Trigonal ZrTi6Sn2Si2 from first principles

This crystal was derived from ZrTi6Sn4 (R-3m) by replacing 50% of the Sn by Si in an ordered pattern.

The geometry is from r2SCAN (VASP, 450 eV cutoff) under symmetry constraints. Single-point runs followed with the hybrid HSE06 (VASP). Values from PBEsol (VASP) and the machine-learned potential PET-OMAD-S follow a separate relaxation.

Computing times, on virtual CPUs of a shared Intel Xeon server
Method | k-points | One run
r2SCAN (VASP) | 7×7×7 | not given
r2SCAN (GPAW) | 7×7×7 | 17 min on 8 CPUs
PBEsol (VASP) | 7×7×7 | not given
revTPSS (VASP) | 7×7×7 | not given
OFR2 (VASP) | 7×7×7 | not given
HSE06 (VASP) | 6×6×6 | not given
PET-OMAD-S | n/a | under 1 s on 1 CPU
One run is the wall time to compute the 11-atom cell from scratch, at fixed geometry with those k-points, plus any analysis of its bands, orbitals and charges, which differs between methods. HSE06 (VASP) takes its exact exchange from every second k-point along each axis.

HSE06 tends to make a metal's bands too wide and its moments too large, so a GGA is often nearer to measurement. The density of states is a broadened average over interpolated bands, and can be 20% or more from the value at the Fermi level itself.

The crystal is trigonal (R3m). Its primitive cell in fractional coordinates:
a, b, c = 5.57, 5.57, 7.92 Å; α, β, γ = 110.59°, 110.59°, 60°
Ti 0.6037 0.1047 0.312
Ti 0.3959 0.8867 0.6785
Ti 0.6037 0.6037 0.312
Ti 0.3959 0.3959 0.6785
Ti 0.1047 0.6037 0.312
Ti 0.8867 0.3959 0.6785
Zr 0.0064 0.0064 0.0193
Si 0.1279 0.1279 0.3837
Si 0.6668 0.6668 0.0003
Sn 0.8769 0.8769 0.6308
Sn 0.3314 0.3314 0.9942

Formation energy (eV/atom): r2SCAN gives −0.500, PBEsol gives −0.540, PET-OMAD-S gives −0.563
Volume per atom (Å³): r2SCAN gives 17.68, PBEsol gives 17.15, PET-OMAD-S gives 17.14
Bulk modulus (GPa): PET-OMAD-S gives 121
Density of states within 0.4 eV of E_F (states/eV per atom): r2SCAN gives 0.94, HSE06 gives 0.64, PBEsol gives 1.00

It has no band gap in r2SCAN, and the states at the Fermi level are mainly Ti d. It has none in HSE06 either.

At 0 K, PET-OMAD-S finds no imaginary vibration in a supercell of 44 atoms. Its r2SCAN energy of mixing from ZrTi6Sn4 and ZrTi6Si4 in the R-3m structure is +49 meV/atom.